Computed properties of AlInS2 (Pmn21)

This crystal was modelled from InS (P21/c) by replacing 50% of the In by Al in an ordered pattern.

Structure relaxed by PBEsol in the program VASP. Also run on that structure: the hybrid HSE06 (VASP), TASK (GPAW) and the hybrid r2SCAN50 (VASP).

Computing times, on virtual CPUs of a shared Intel Xeon server
Method | k-points | One run
PBEsol (VASP) | 9×3×9 | not given
TASK (GPAW) | 9×3×9 | 8 min on 2 CPUs
r2SCAN50 (VASP) | 5×2×5 | not given
HSE06 (VASP) | 5×2×5 | not given
HSE06+BSE (VASP) | 9×3×9 | not given
One run is the wall time to compute the 8-atom cell from scratch, at fixed geometry with those k-points, plus any analysis of its bands, orbitals and charges, which differs between methods. The time of a method with +BSE in its name includes its semilocal bands and screening, but not the run whose gap it borrows.

The r2SCAN50 k-mesh misses a band edge, which was reached by a step of 0.08 eV along the PBEsol bands. The formation energy's elemental references include the S8 molecule. TASK is a meta-GGA for band gaps, whose exchange depends strongly on the kinetic energy density, with LDA correlation. r2SCAN50 is a global hybrid on r2SCAN. r2SCAN50 typically makes a semiconductor's gap 2.2 eV too wide.

{"space_group": "Pmn21 (No. 31)", "abc_angstrom": [3.749, 4.508, 10.229], "angles": [90, 90, 90], "sites": [["S", "2a", 0, 0.7024, 0.3543], ["S", "2a", 0, 0.7773, 0.6643], ["Al", "2a", 0, 0.5999, 0.8712], ["In", "2a", 0, 0.8535, 0.1102]]}

Property | Method and value
Band gap (eV) | PBEsol gives 1.66, HSE06 gives 2.48, TASK gives 2.81, r2SCAN50 gives 4.62
Formation energy (eV/atom) | PBEsol gives −0.688
Volume per atom (Å³) | PBEsol gives 21.61
Bulk modulus (GPa) | PBEsol gives 31
Harmonic-mean electron mass (m_e) | PBEsol gives 0.361, TASK gives 0.391
Harmonic-mean hole mass (m_e) | PBEsol gives 0.48, TASK gives 0.54
Shear modulus (GPa) | PBEsol gives 22
Debye temperature from elasticity (K) | PBEsol gives 281

In PBEsol the gap is indirect; the valence edge is mainly S p. r2SCAN in the program VASP has no result, as it relaxes the crystal to another structure. The machine-learned potential PET-MAD-S 1.6 has no result, as it relaxes the crystal to another structure. Excitons were added by the Bethe-Salpeter equation (HSE06+BSE, in VASP), on r2SCAN bands moved rigidly to the gap of HSE06. The equation's k-mesh and limited bands can put its refractive index 5% off, or 10% near the absorption edge. HSE06's gap is often 1 to 3 eV too narrow in a wide-gap crystal, and about 1 eV in a thin film, which puts the excitons too low by as much, and an index up to 15% too high. In HSE06+BSE, the mean refractive index at 589 nm is 3.24.

At 0 K, PBEsol finds no imaginary vibration at the zone centre.